Relaxed structures: TiO2

Films of TiO2 with (10-11) faces were cut to different thicknesses. Each has the bulk's composition, and bare surfaces. The in-plane lattice was held at the bulk's, and all atoms relaxed.

The (10-11) surface of TiO2 (P6222), 3.9 Å film, relaxed in r2SCAN (VASP):
9
Lattice="5.7204 0 0 -2.8602 8.0032 0 0 0 15.9475" pbc="T T F"
O -0.04 3.283 6.97
O 1.311 6.143 6.97
O 2.066 0.712 7.567
Ti 0.636 1.86 7.974
Ti 0.636 4.713 7.974
Ti 0.636 7.567 7.974
O 4.926 0.712 8.381
O 1.311 3.283 8.977
O -0.04 6.143 8.977

The (10-11) surface of TiO2 (P6222), 7.8 Å film, relaxed in r2SCAN (VASP):
18
Lattice="5.7204 0 0 -2.8602 8.0032 0 0 0 19.8326" pbc="T T F"
O 0.332 3.147 7.306
O 2.726 1.118 7.942
O -0.144 0.462 7.959
O 0.743 6.17 8.187
Ti 1.098 1.762 8.36
Ti 0.132 4.466 8.514
Ti 1.116 7.917 8.582
O -1.455 4.477 9.444
O 1.173 3.408 9.601
O 1.173 1.083 10.232
O 4.265 0.014 10.388
Ti 0.132 0.026 11.319
Ti 3.976 4.577 11.25
Ti 1.098 2.73 11.472
O -2.117 6.324 11.646
O 2.726 3.373 11.891
O -0.144 4.029 11.873
O 0.332 1.344 12.526
